Relaxed structures: Hf2ZrSe4Te2

In Hf2ZrSe4Te2, one Se atom in 16 (site 4 of 4) was replaced by P or I. All runs used one cell of 36 atoms, in which the atoms and the lattice relaxed.

Hf2ZrSe4Te2 (P3m1), relaxed in rev-vdW-DF2 (VASP):
{"group": "P3m1", "cell": {"a": 3.794, "c": 19.1}, "sites": [["Hf", "1a", 0, 0, 0.3338], ["Hf", "1a", 0, 0, 0.9932], ["Se", "1b", "1/3", "2/3", 0.5898], ["Se", "1b", "1/3", "2/3", 0.9119], ["Se", "1c", "2/3", "1/3", 0.075], ["Se", "1c", "2/3", "1/3", 0.7558], ["Te", "1b", "1/3", "2/3", 0.2372], ["Te", "1c", "2/3", "1/3", 0.4303], ["Zr", "1a", 0, 0, 0.673]]}

P substituting for Se (site 4 of 4) in Hf2ZrSe4Te2 (P3m1), 1 in 16, relaxed in r2SCAN+D3(BJ) (VASP):
{"group": "P3m1", "cell": {"a": 7.628, "c": 18.907}, "sites": [["Hf", "1c", "2/3", "1/3", 0.0048], ["Hf", "1c", "2/3", "1/3", 0.6706], ["Hf", "3d", 0.1615, 0.3231, 0.0029], ["Hf", "3d", 0.1665, 0.3331, 0.6697], ["P", "1a", 0, 0, 0.9294], ["Se", "1a", 0, 0, 0.2439], ["Se", "1b", "1/3", "2/3", 0.0825], ["Se", "1b", "1/3", "2/3", 0.4084], ["Se", "3d", 0.0005, 0.5002, 0.2437], ["Se", "3d", 0.3336, 0.1668, 0.4082], ["Se", "3d", 0.3361, 0.168, 0.0856], ["Se", "3d", 0.5008, 0.0017, 0.9238], ["Te", "1a", 0, 0, 0.5733], ["Te", "1b", "1/3", "2/3", 0.765], ["Te", "3d", 0.3317, 0.1658, 0.7658], ["Te", "3d", 0.5004, 0.0007, 0.5737], ["Zr", "1c", "2/3", "1/3", 0.325], ["Zr", "3d", 0.1667, 0.3334, 0.3254]]}

P substituting for Se (site 4 of 4) in Hf2ZrSe4Te2 (P3m1), 1 in 16, relaxed in rev-vdW-DF2 (VASP):
{"group": "P3m1", "cell": {"a": 7.589, "c": 18.816}, "sites": [["Hf", "1c", "2/3", "1/3", 0.005], ["Hf", "1c", "2/3", "1/3", 0.67], ["Hf", "3d", 0.1617, 0.3234, 0.003], ["Hf", "3d", 0.1665, 0.3331, 0.669], ["P", "1a", 0, 0, 0.9272], ["Se", "1a", 0, 0, 0.2424], ["Se", "1b", "1/3", "2/3", 0.0846], ["Se", "1b", "1/3", "2/3", 0.4108], ["Se", "3d", 0.0006, 0.5003, 0.2422], ["Se", "3d", 0.3337, 0.1669, 0.4106], ["Se", "3d", 0.3358, 0.1679, 0.0878], ["Se", "3d", 0.5008, 0.0016, 0.9219], ["Te", "1a", 0, 0, 0.5708], ["Te", "1b", "1/3", "2/3", 0.7664], ["Te", "3d", 0.3314, 0.1657, 0.7674], ["Te", "3d", 0.5004, 0.0008, 0.5712], ["Zr", "1c", "2/3", "1/3", 0.3255], ["Zr", "3d", 0.1667, 0.3334, 0.326]]}

I substituting for Se (site 4 of 4) in Hf2ZrSe4Te2 (P3m1), 1 in 16, relaxed in r2SCAN+D3(BJ) (VASP):
{"group": "P3m1", "cell": {"a": 7.645, "c": 19.38}, "sites": [["Hf", "1c", "2/3", "1/3", 0.0106], ["Hf", "1c", "2/3", "1/3", 0.6617], ["Hf", "3d", 0.1668, 0.3337, 0.6631], ["Hf", "3d", 0.1739, 0.3479, 0.013], ["I", "1a", 0, 0, 0.9163], ["Se", "1a", 0, 0, 0.247], ["Se", "1b", "1/3", "2/3", 0.0944], ["Se", "1b", "1/3", "2/3", 0.4074], ["Se", "3d", 0.0022, 0.5011, 0.9317], ["Se", "3d", 0.3299, 0.1649, 0.0876], ["Se", "3d", 0.3332, 0.1666, 0.4076], ["Se", "3d", 0.5002, 0.0004, 0.247], ["Te", "1a", 0, 0, 0.5702], ["Te", "1b", "1/3", "2/3", 0.757], ["Te", "3d", 0.001, 0.5005, 0.5696], ["Te", "3d", 0.3357, 0.1679, 0.756], ["Zr", "1c", "2/3", "1/3", 0.3274], ["Zr", "3d", 0.1666, 0.3332, 0.3272]]}

I substituting for Se (site 4 of 4) in Hf2ZrSe4Te2 (P3m1), 1 in 16, relaxed in rev-vdW-DF2 (VASP):
{"group": "P3m1", "cell": {"a": 7.593, "c": 19.326}, "sites": [["Hf", "1c", "2/3", "1/3", 0.0104], ["Hf", "1c", "2/3", "1/3", 0.6613], ["Hf", "3d", 0.1668, 0.3337, 0.6629], ["Hf", "3d", 0.1736, 0.3472, 0.013], ["I", "1a", 0, 0, 0.915], ["Se", "1a", 0, 0, 0.2454], ["Se", "1b", "1/3", "2/3", 0.0962], ["Se", "1b", "1/3", "2/3", 0.4095], ["Se", "3d", 0.0021, 0.501, 0.9295], ["Se", "3d", 0.3303, 0.1651, 0.0898], ["Se", "3d", 0.3332, 0.1666, 0.4097], ["Se", "3d", 0.5002, 0.0005, 0.2455], ["Te", "1a", 0, 0, 0.5678], ["Te", "1b", "1/3", "2/3", 0.759], ["Te", "3d", 0.0011, 0.5006, 0.5672], ["Te", "3d", 0.3362, 0.1681, 0.7578], ["Zr", "1c", "2/3", "1/3", 0.3276], ["Zr", "3d", 0.1666, 0.3332, 0.3273]]}
